Relaxed structures: SnPt3Se8

In SnPt3Se8, one Se atom in 32 (site 1 of 4) was replaced by P or As. All runs used one cell of 48 atoms, in which the atoms and the lattice relaxed.

SnPt3Se8 (P-3m1), relaxed in rVV10:
{"group": "P-3m1", "cell": {"a": 3.851, "c": 21.509}, "sites": [["Pt", "1a", 0, 0, 0], ["Pt", "2c", 0, 0, 0.2369], ["Se", "2d", "1/3", "2/3", 0.0606], ["Se", "2d", "1/3", "2/3", 0.2979], ["Se", "2d", "1/3", "2/3", 0.5765], ["Se", "2d", "1/3", "2/3", 0.8233], ["Sn", "1b", 0, 0, 0.5]]}

P substituting for Se (site 1 of 4) in SnPt3Se8 (P-3m1), 1 in 32, relaxed in r2SCAN+D3(BJ):
{"group": "P3m1", "cell": {"a": 7.502, "c": 21.701}, "sites": [["P", "1a", 0, 0, 0.9448], ["Pt", "1c", "2/3", "1/3", 0.2325], ["Pt", "1c", "2/3", "1/3", 0.7707], ["Pt", "1c", "2/3", "1/3", 0.9963], ["Pt", "3d", 0.1642, 0.3283, 0.9955], ["Pt", "3d", 0.1665, 0.333, 0.7696], ["Pt", "3d", 0.1667, 0.3334, 0.2321], ["Se", "1a", 0, 0, 0.1734], ["Se", "1a", 0, 0, 0.4274], ["Se", "1a", 0, 0, 0.71], ["Se", "1b", "1/3", "2/3", 0.0582], ["Se", "1b", "1/3", "2/3", 0.2916], ["Se", "1b", "1/3", "2/3", 0.5748], ["Se", "1b", "1/3", "2/3", 0.8276], ["Se", "3d", 0.0001, 0.5, 0.4273], ["Se", "3d", 0.0005, 0.5003, 0.938], ["Se", "3d", 0.3299, 0.1649, 0.8289], ["Se", "3d", 0.331, 0.1655, 0.0545], ["Se", "3d", 0.3328, 0.1664, 0.2918], ["Se", "3d", 0.3334, 0.1667, 0.5748], ["Se", "3d", 0.5001, 0.0001, 0.1733], ["Se", "3d", 0.5007, 0.0014, 0.7104], ["Sn", "1c", "2/3", "1/3", 0.501], ["Sn", "3d", 0.1666, 0.3333, 0.501]]}

P substituting for Se (site 1 of 4) in SnPt3Se8 (P-3m1), 1 in 32, relaxed in rVV10:
{"group": "P3m1", "cell": {"a": 7.696, "c": 21.413}, "sites": [["P", "1a", 0, 0, 0.9454], ["Pt", "1c", "2/3", "1/3", 0.236], ["Pt", "1c", "2/3", "1/3", 0.7657], ["Pt", "1c", "2/3", "1/3", 0.9981], ["Pt", "3d", 0.1637, 0.3275, 0.9973], ["Pt", "3d", 0.1665, 0.3331, 0.7647], ["Pt", "3d", 0.1667, 0.3334, 0.2359], ["Se", "1a", 0, 0, 0.1754], ["Se", "1a", 0, 0, 0.4236], ["Se", "1a", 0, 0, 0.7035], ["Se", "1b", "1/3", "2/3", 0.0615], ["Se", "1b", "1/3", "2/3", 0.2971], ["Se", "1b", "1/3", "2/3", 0.5772], ["Se", "1b", "1/3", "2/3", 0.8248], ["Se", "3d", 0.0001, 0.5001, 0.4236], ["Se", "3d", 0.0005, 0.5002, 0.1752], ["Se", "3d", 0.0005, 0.5002, 0.9378], ["Se", "3d", 0.3304, 0.1652, 0.8259], ["Se", "3d", 0.3312, 0.1656, 0.0582], ["Se", "3d", 0.3332, 0.1666, 0.2971], ["Se", "3d", 0.3335, 0.1667, 0.5772], ["Se", "3d", 0.5006, 0.0012, 0.7039], ["Sn", "1c", "2/3", "1/3", 0.5003], ["Sn", "3d", 0.1666, 0.3333, 0.5004]]}

As substituting for Se (site 1 of 4) in SnPt3Se8 (P-3m1), 1 in 32, relaxed in r2SCAN+D3(BJ) (doubtful: two programs disagree under rVV10):
{"group": "P3m1", "cell": {"a": 7.514, "c": 21.675}, "sites": [["As", "1a", 0, 0, 0.9399], ["Pt", "1c", "2/3", "1/3", 0.2324], ["Pt", "1c", "2/3", "1/3", 0.7699], ["Pt", "1c", "2/3", "1/3", 0.9976], ["Pt", "3d", 0.1665, 0.333, 0.9976], ["Pt", "3d", 0.1666, 0.3331, 0.7689], ["Pt", "3d", 0.1667, 0.3334, 0.232], ["Se", "1a", 0, 0, 0.1734], ["Se", "1a", 0, 0, 0.4269], ["Se", "1a", 0, 0, 0.7093], ["Se", "1b", "1/3", "2/3", 0.0621], ["Se", "1b", "1/3", "2/3", 0.2915], ["Se", "1b", "1/3", "2/3", 0.5744], ["Se", "1b", "1/3", "2/3", 0.8272], ["Se", "3d", 0.0001, 0.5, 0.4269], ["Se", "3d", 0.0001, 0.5, 0.1734], ["Se", "3d", 0.0018, 0.5009, 0.9397], ["Se", "3d", 0.3302, 0.1651, 0.8281], ["Se", "3d", 0.3304, 0.1652, 0.0554], ["Se", "3d", 0.3328, 0.1664, 0.2916], ["Se", "3d", 0.3334, 0.1667, 0.5744], ["Se", "3d", 0.5005, 0.001, 0.7098], ["Sn", "1c", "2/3", "1/3", 0.5006], ["Sn", "3d", 0.1666, 0.3333, 0.5006]]}

As substituting for Se (site 1 of 4) in SnPt3Se8 (P-3m1), 1 in 32, relaxed in rVV10 (doubtful: two programs disagree under rVV10):
{"group": "P3m1", "cell": {"a": 7.709, "c": 21.385}, "sites": [["As", "1a", 0, 0, 0.9392], ["Pt", "1c", "2/3", "1/3", 0.2363], ["Pt", "1c", "2/3", "1/3", 0.7647], ["Pt", "1c", "2/3", "1/3", 0.9988], ["Pt", "3d", 0.1664, 0.3328, 0.9989], ["Pt", "3d", 0.1666, 0.3332, 0.7638], ["Pt", "3d", 0.1667, 0.3334, 0.2362], ["Se", "1a", 0, 0, 0.1758], ["Se", "1a", 0, 0, 0.4236], ["Se", "1a", 0, 0, 0.7025], ["Se", "1b", "1/3", "2/3", 0.0654], ["Se", "1b", "1/3", "2/3", 0.2974], ["Se", "1b", "1/3", "2/3", 0.5772], ["Se", "1b", "1/3", "2/3", 0.824], ["Se", "3d", 0.0003, 0.5001, 0.4236], ["Se", "3d", 0.0007, 0.5003, 0.1756], ["Se", "3d", 0.0021, 0.501, 0.9391], ["Se", "3d", 0.3304, 0.1652, 0.0584], ["Se", "3d", 0.3304, 0.1652, 0.8248], ["Se", "3d", 0.3333, 0.1666, 0.2973], ["Se", "3d", 0.3335, 0.1668, 0.5771], ["Se", "3d", 0.5005, 0.001, 0.703], ["Sn", "1c", "2/3", "1/3", 0.5002], ["Sn", "3d", 0.1666, 0.3333, 0.5004]]}
